Relaxed structures: MgSbO2F

A uniaxial stress strained MgSbO2F along [001]. Positive strain is tensile. Indices refer to the conventional cell of the ordered crystal (P21/m). The atoms and the rest of the lattice relaxed, so that the only stress is the imposed one.

MgSbO2F (P21/m), relaxed in r2SCAN+rVV10 (our DFT code):
{"group": "P2_1/m", "cell": {"a": 4.684, "b": 3.888, "c": 7.191, "beta": 91.62}, "sites": [["F", "2e", 0.4526, 0.25, 0.6555], ["Mg", "2e", 0.1515, 0.75, 0.3826], ["O", "2e", 0.0117, 0.25, 0.357], ["O", "2e", 0.0323, 0.25, 0.8953], ["Sb", "2e", 0.2314, 0.75, 0.8706]]}

MgSbO2F (P21/m), relaxed in LDA (VASP):
{"group": "P2_1/m", "cell": {"a": 4.605, "b": 3.845, "c": 7.163, "beta": 91.21}, "sites": [["F", "2e", 0.4505, 0.25, 0.6604], ["Mg", "2e", 0.1477, 0.75, 0.3805], ["O", "2e", 0.0112, 0.25, 0.3585], ["O", "2e", 0.031, 0.25, 0.8947], ["Sb", "2e", 0.2389, 0.75, 0.8693]]}

MgSbO2F (P21/m), relaxed in BEEF-vdW (VASP):
{"group": "P2_1/m", "cell": {"a": 5.016, "b": 3.953, "c": 7.266, "beta": 90.85}, "sites": [["F", "2e", 0.4857, 0.25, 0.6724], ["Mg", "2e", 0.1441, 0.75, 0.3767], ["O", "2e", 0.0002, 0.75, 0.6415], ["O", "2e", 0.0368, 0.25, 0.8951], ["Sb", "2e", 0.2252, 0.75, 0.8715]]}

MgSbO2F (P21/m), relaxed in r2SCAN+rVV10+SOC (our DFT code):
{"group": "P2_1/m", "cell": {"a": 4.684, "b": 3.889, "c": 7.188, "beta": 91.66}, "sites": [["F", "2e", 0.4523, 0.25, 0.6552], ["Mg", "2e", 0.1518, 0.75, 0.3828], ["O", "2e", 0.012, 0.25, 0.357], ["O", "2e", 0.0323, 0.25, 0.8953], ["Sb", "2e", 0.2313, 0.75, 0.8707]]}

MgSbO2F (P21/m), relaxed in vdW-DF (SIESTA):
{"group": "P2_1/m", "cell": {"a": 5.066, "b": 4.003, "c": 7.437, "beta": 90.4}, "sites": [["F", "2e", 0.4778, 0.25, 0.6701], ["Mg", "2e", 0.1489, 0.75, 0.3773], ["O", "2e", 0.0059, 0.25, 0.3628], ["O", "2e", 0.0279, 0.25, 0.8899], ["Sb", "2e", 0.2263, 0.75, 0.8651]]}

MgSbO2F (P21/m), -2% uniaxial strain along [001], relaxed in r2SCAN+rVV10 (our DFT code):
{"group": "P2_1/m", "cell": {"a": 4.727, "b": 3.921, "c": 7.045, "beta": 91.87}, "sites": [["F", "2e", 0.4575, 0.25, 0.6575], ["Mg", "2e", 0.1508, 0.75, 0.3814], ["O", "2e", 0.0135, 0.25, 0.3566], ["O", "2e", 0.039, 0.25, 0.8968], ["Sb", "2e", 0.2322, 0.75, 0.8733]]}

MgSbO2F (P21/m), -2% uniaxial strain along [001], relaxed in rVV10 (our DFT code):
{"group": "P2_1/m", "cell": {"a": 4.868, "b": 3.98, "c": 7.164, "beta": 91.36}, "sites": [["F", "2e", 0.4711, 0.25, 0.6656], ["Mg", "2e", 0.1466, 0.75, 0.3786], ["O", "2e", 0.0094, 0.25, 0.3593], ["O", "2e", 0.0383, 0.25, 0.895], ["Sb", "2e", 0.2326, 0.75, 0.8711]]}

MgSbO2F (P21/m), -2% uniaxial strain along [001], relaxed in LDA (VASP):
{"group": "P2_1/m", "cell": {"a": 4.649, "b": 3.875, "c": 7.018, "beta": 91.48}, "sites": [["F", "2e", 0.4551, 0.25, 0.6621], ["Mg", "2e", 0.1476, 0.75, 0.3795], ["O", "2e", 0.0135, 0.25, 0.358], ["O", "2e", 0.038, 0.25, 0.8962], ["Sb", "2e", 0.2395, 0.75, 0.8719]]}

MgSbO2F (P21/m), -2% uniaxial strain along [001], relaxed in BEEF-vdW (VASP):
{"group": "P2_1/m", "cell": {"a": 5.046, "b": 3.994, "c": 7.121, "beta": 91.15}, "sites": [["F", "2e", 0.4899, 0.25, 0.6744], ["Mg", "2e", 0.1429, 0.75, 0.3758], ["O", "2e", 0.0026, 0.25, 0.3578], ["O", "2e", 0.0434, 0.25, 0.897], ["Sb", "2e", 0.2256, 0.75, 0.8744]]}

MgSbO2F (P21/m), -2% uniaxial strain along [001], relaxed in r2SCAN+rVV10+SOC (our DFT code):
{"group": "P2_1/m", "cell": {"a": 4.726, "b": 3.921, "c": 7.044, "beta": 91.91}, "sites": [["F", "2e", 0.4572, 0.25, 0.6572], ["Mg", "2e", 0.1511, 0.75, 0.3815], ["O", "2e", 0.0137, 0.25, 0.3566], ["O", "2e", 0.039, 0.25, 0.8969], ["Sb", "2e", 0.2321, 0.75, 0.8733]]}

MgSbO2F (P21/m), -2% uniaxial strain along [001], relaxed in vdW-DF (SIESTA):
{"group": "P2_1/m", "cell": {"a": 5.106, "b": 4.049, "c": 7.288, "beta": 90.56}, "sites": [["F", "2e", 0.4852, 0.25, 0.6742], ["Mg", "2e", 0.1457, 0.75, 0.3754], ["O", "2e", 0.0068, 0.25, 0.3617], ["O", "2e", 0.0366, 0.25, 0.8922], ["Sb", "2e", 0.2276, 0.75, 0.8685]]}

MgSbO2F (P21/m), -1% uniaxial strain along [001], relaxed in r2SCAN+rVV10 (our DFT code):
{"group": "P2_1/m", "cell": {"a": 4.705, "b": 3.905, "c": 7.117, "beta": 91.74}, "sites": [["F", "2e", 0.4551, 0.25, 0.6566], ["Mg", "2e", 0.151, 0.75, 0.382], ["O", "2e", 0.0126, 0.25, 0.3568], ["O", "2e", 0.0358, 0.25, 0.8961], ["Sb", "2e", 0.2319, 0.75, 0.872]]}

MgSbO2F (P21/m), -1% uniaxial strain along [001], relaxed in rVV10 (our DFT code):
{"group": "P2_1/m", "cell": {"a": 4.849, "b": 3.961, "c": 7.237, "beta": 91.2}, "sites": [["F", "2e", 0.4685, 0.25, 0.6644], ["Mg", "2e", 0.1473, 0.75, 0.3792], ["O", "2e", 0.0084, 0.25, 0.3597], ["O", "2e", 0.0346, 0.25, 0.894], ["Sb", "2e", 0.2322, 0.75, 0.8695]]}

MgSbO2F (P21/m), -1% uniaxial strain along [001], relaxed in LDA (VASP):
{"group": "P2_1/m", "cell": {"a": 4.627, "b": 3.86, "c": 7.09, "beta": 91.34}, "sites": [["F", "2e", 0.4528, 0.25, 0.6613], ["Mg", "2e", 0.1475, 0.75, 0.3799], ["O", "2e", 0.0123, 0.25, 0.3582], ["O", "2e", 0.0346, 0.25, 0.8955], ["Sb", "2e", 0.2394, 0.75, 0.8706]]}

MgSbO2F (P21/m), -1% uniaxial strain along [001], relaxed in BEEF-vdW (VASP):
{"group": "P2_1/m", "cell": {"a": 5.028, "b": 3.974, "c": 7.194, "beta": 91.02}, "sites": [["F", "2e", 0.4875, 0.25, 0.6732], ["Mg", "2e", 0.1435, 0.75, 0.3763], ["O", "2e", 0.0013, 0.25, 0.3581], ["O", "2e", 0.0401, 0.25, 0.896], ["Sb", "2e", 0.2255, 0.75, 0.873]]}

MgSbO2F (P21/m), -1% uniaxial strain along [001], relaxed in r2SCAN+rVV10+SOC (our DFT code):
{"group": "P2_1/m", "cell": {"a": 4.704, "b": 3.905, "c": 7.116, "beta": 91.78}, "sites": [["F", "2e", 0.4548, 0.25, 0.6563], ["Mg", "2e", 0.1513, 0.75, 0.3821], ["O", "2e", 0.0127, 0.25, 0.3568], ["O", "2e", 0.0357, 0.25, 0.8961], ["Sb", "2e", 0.2318, 0.75, 0.872]]}

MgSbO2F (P21/m), -1% uniaxial strain along [001], relaxed in vdW-DF (SIESTA):
{"group": "P2_1/m", "cell": {"a": 5.077, "b": 4.026, "c": 7.362, "beta": 90.57}, "sites": [["F", "2e", 0.4801, 0.25, 0.6713], ["Mg", "2e", 0.1479, 0.75, 0.3768], ["O", "2e", 0.0069, 0.25, 0.3622], ["O", "2e", 0.0321, 0.25, 0.891], ["Sb", "2e", 0.227, 0.75, 0.8669]]}

MgSbO2F (P21/m), +1% uniaxial strain along [001], relaxed in r2SCAN+rVV10 (our DFT code):
{"group": "P2_1/m", "cell": {"a": 4.667, "b": 3.872, "c": 7.261, "beta": 91.52}, "sites": [["F", "2e", 0.4503, 0.25, 0.6546], ["Mg", "2e", 0.1521, 0.75, 0.3834], ["O", "2e", 0.0112, 0.25, 0.3573], ["O", "2e", 0.0289, 0.25, 0.8946], ["Sb", "2e", 0.2307, 0.75, 0.8693]]}

MgSbO2F (P21/m), +1% uniaxial strain along [001], relaxed in rVV10 (our DFT code):
{"group": "P2_1/m", "cell": {"a": 4.819, "b": 3.921, "c": 7.383, "beta": 90.96}, "sites": [["F", "2e", 0.4641, 0.25, 0.6624], ["Mg", "2e", 0.1488, 0.75, 0.3805], ["O", "2e", 0.0063, 0.25, 0.3605], ["O", "2e", 0.0272, 0.25, 0.8922], ["Sb", "2e", 0.231, 0.75, 0.8667]]}

MgSbO2F (P21/m), +1% uniaxial strain along [001], relaxed in LDA (VASP):
{"group": "P2_1/m", "cell": {"a": 4.587, "b": 3.831, "c": 7.233, "beta": 91.08}, "sites": [["F", "2e", 0.4485, 0.25, 0.6598], ["Mg", "2e", 0.1479, 0.75, 0.381], ["O", "2e", 0.0103, 0.25, 0.3588], ["O", "2e", 0.0275, 0.25, 0.8939], ["Sb", "2e", 0.2384, 0.75, 0.868]]}

MgSbO2F (P21/m), +1% uniaxial strain along [001], relaxed in BEEF-vdW (VASP):
{"group": "P2_1/m", "cell": {"a": 5.003, "b": 3.932, "c": 7.34, "beta": 90.69}, "sites": [["F", "2e", 0.4835, 0.25, 0.6713], ["Mg", "2e", 0.1449, 0.75, 0.3772], ["O", "2e", 0.0013, 0.75, 0.641], ["O", "2e", 0.0331, 0.25, 0.894], ["Sb", "2e", 0.2246, 0.75, 0.8698]]}

MgSbO2F (P21/m), +1% uniaxial strain along [001], relaxed in r2SCAN+rVV10+SOC (our DFT code):
{"group": "P2_1/m", "cell": {"a": 4.666, "b": 3.872, "c": 7.259, "beta": 91.56}, "sites": [["F", "2e", 0.45, 0.25, 0.6543], ["Mg", "2e", 0.1524, 0.75, 0.3835], ["O", "2e", 0.0113, 0.25, 0.3573], ["O", "2e", 0.0289, 0.25, 0.8946], ["Sb", "2e", 0.2307, 0.75, 0.8694]]}

MgSbO2F (P21/m), +1% uniaxial strain along [001], relaxed in vdW-DF (SIESTA):
{"group": "P2_1/m", "cell": {"a": 5.06, "b": 3.98, "c": 7.511, "beta": 90.25}, "sites": [["F", "2e", 0.4756, 0.25, 0.6688], ["Mg", "2e", 0.1503, 0.75, 0.3781], ["O", "2e", 0.0051, 0.25, 0.3634], ["O", "2e", 0.0235, 0.25, 0.8887], ["Sb", "2e", 0.2251, 0.75, 0.8634]]}

MgSbO2F (P21/m), +2% uniaxial strain along [001], relaxed in r2SCAN+rVV10 (our DFT code):
{"group": "P2_1/m", "cell": {"a": 4.651, "b": 3.854, "c": 7.333, "beta": 91.45}, "sites": [["F", "2e", 0.4481, 0.25, 0.6536], ["Mg", "2e", 0.153, 0.75, 0.3842], ["O", "2e", 0.0106, 0.25, 0.3576], ["O", "2e", 0.0254, 0.25, 0.8938], ["Sb", "2e", 0.2299, 0.75, 0.868]]}

MgSbO2F (P21/m), +2% uniaxial strain along [001], relaxed in rVV10 (our DFT code):
{"group": "P2_1/m", "cell": {"a": 4.808, "b": 3.9, "c": 7.456, "beta": 90.86}, "sites": [["F", "2e", 0.4621, 0.25, 0.6614], ["Mg", "2e", 0.1497, 0.75, 0.3813], ["O", "2e", 0.0053, 0.25, 0.3609], ["O", "2e", 0.0234, 0.25, 0.8912], ["Sb", "2e", 0.2302, 0.75, 0.8652]]}

MgSbO2F (P21/m), +2% uniaxial strain along [001], relaxed in LDA (VASP):
{"group": "P2_1/m", "cell": {"a": 4.57, "b": 3.815, "c": 7.305, "beta": 90.95}, "sites": [["F", "2e", 0.4465, 0.25, 0.6591], ["Mg", "2e", 0.1483, 0.75, 0.3816], ["O", "2e", 0.0094, 0.25, 0.3591], ["O", "2e", 0.0239, 0.25, 0.8932], ["Sb", "2e", 0.2376, 0.75, 0.8667]]}

MgSbO2F (P21/m), +2% uniaxial strain along [001], relaxed in BEEF-vdW (VASP):
{"group": "P2_1/m", "cell": {"a": 4.992, "b": 3.91, "c": 7.413, "beta": 90.57}, "sites": [["F", "2e", 0.4813, 0.25, 0.6702], ["Mg", "2e", 0.146, 0.75, 0.3779], ["O", "2e", 0.0023, 0.75, 0.6405], ["O", "2e", 0.0294, 0.25, 0.8929], ["Sb", "2e", 0.2239, 0.75, 0.8682]]}

MgSbO2F (P21/m), +2% uniaxial strain along [001], relaxed in r2SCAN+rVV10+SOC (our DFT code):
{"group": "P2_1/m", "cell": {"a": 4.65, "b": 3.855, "c": 7.331, "beta": 91.49}, "sites": [["F", "2e", 0.4477, 0.25, 0.6533], ["Mg", "2e", 0.1533, 0.75, 0.3844], ["O", "2e", 0.0107, 0.25, 0.3576], ["O", "2e", 0.0254, 0.25, 0.8939], ["Sb", "2e", 0.2298, 0.75, 0.8681]]}

MgSbO2F (P21/m), +2% uniaxial strain along [001], relaxed in vdW-DF (SIESTA):
{"group": "P2_1/m", "cell": {"a": 5.055, "b": 3.957, "c": 7.586, "beta": 90.05}, "sites": [["F", "2e", 0.4742, 0.25, 0.6681], ["Mg", "2e", 0.1511, 0.75, 0.3786], ["O", "2e", 0.0035, 0.25, 0.364], ["O", "2e", 0.0194, 0.25, 0.8876], ["Sb", "2e", 0.2242, 0.75, 0.8617]]}

MgSbO2F (P21/m), +2% uniaxial strain along [001], other dimensions held, relaxed in r2SCAN+rVV10 (our DFT code):
{"group": "P2_1/m", "cell": {"a": 4.685, "b": 3.889, "c": 7.333, "beta": 91.66}, "sites": [["F", "2e", 0.4524, 0.25, 0.6558], ["Mg", "2e", 0.1518, 0.75, 0.3837], ["O", "2e", 0.01, 0.25, 0.3575], ["O", "2e", 0.0278, 0.25, 0.8946], ["Sb", "2e", 0.2281, 0.75, 0.8691]]}

MgSbO2F (P21/m), +2% uniaxial strain along [001], other dimensions held, relaxed in rVV10 (our DFT code):
{"group": "P2_1/m", "cell": {"a": 4.831, "b": 3.942, "c": 7.456, "beta": 91.08}, "sites": [["F", "2e", 0.4662, 0.25, 0.664], ["Mg", "2e", 0.1479, 0.75, 0.3806], ["O", "2e", 0.0051, 0.25, 0.3607], ["O", "2e", 0.0263, 0.25, 0.8921], ["Sb", "2e", 0.2287, 0.75, 0.8665]]}

MgSbO2F (P21/m), +2% uniaxial strain along [001], other dimensions held, relaxed in LDA (VASP):
{"group": "P2_1/m", "cell": {"a": 4.607, "b": 3.845, "c": 7.305, "beta": 91.24}, "sites": [["F", "2e", 0.4512, 0.25, 0.6619], ["Mg", "2e", 0.1473, 0.75, 0.3811], ["O", "2e", 0.0084, 0.25, 0.3592], ["O", "2e", 0.0264, 0.25, 0.8938], ["Sb", "2e", 0.2359, 0.75, 0.868]]}

MgSbO2F (P21/m), +2% uniaxial strain along [001], other dimensions held, relaxed in BEEF-vdW (VASP):
{"group": "P2_1/m", "cell": {"a": 5.018, "b": 3.953, "c": 7.413, "beta": 90.81}, "sites": [["F", "2e", 0.4858, 0.25, 0.6727], ["Mg", "2e", 0.1443, 0.75, 0.3774], ["O", "2e", 0.0022, 0.75, 0.6409], ["O", "2e", 0.0321, 0.25, 0.894], ["Sb", "2e", 0.222, 0.75, 0.8696]]}

MgSbO2F (P21/m), +2% uniaxial strain along [001], other dimensions held, relaxed in r2SCAN+rVV10+SOC (our DFT code):
{"group": "P2_1/m", "cell": {"a": 4.684, "b": 3.889, "c": 7.332, "beta": 91.69}, "sites": [["F", "2e", 0.452, 0.25, 0.6555], ["Mg", "2e", 0.1521, 0.75, 0.3838], ["O", "2e", 0.0102, 0.25, 0.3574], ["O", "2e", 0.0278, 0.25, 0.8946], ["Sb", "2e", 0.2281, 0.75, 0.8692]]}

MgSbO2F (P21/m), +2% uniaxial strain along [001], other dimensions held, relaxed in vdW-DF (SIESTA):
{"group": "P2_1/m", "cell": {"a": 5.068, "b": 4.003, "c": 7.586, "beta": 90.42}, "sites": [["F", "2e", 0.4772, 0.25, 0.6701], ["Mg", "2e", 0.1498, 0.75, 0.3784], ["O", "2e", 0.0043, 0.25, 0.3637], ["O", "2e", 0.0225, 0.25, 0.8886], ["Sb", "2e", 0.2228, 0.75, 0.8632]]}
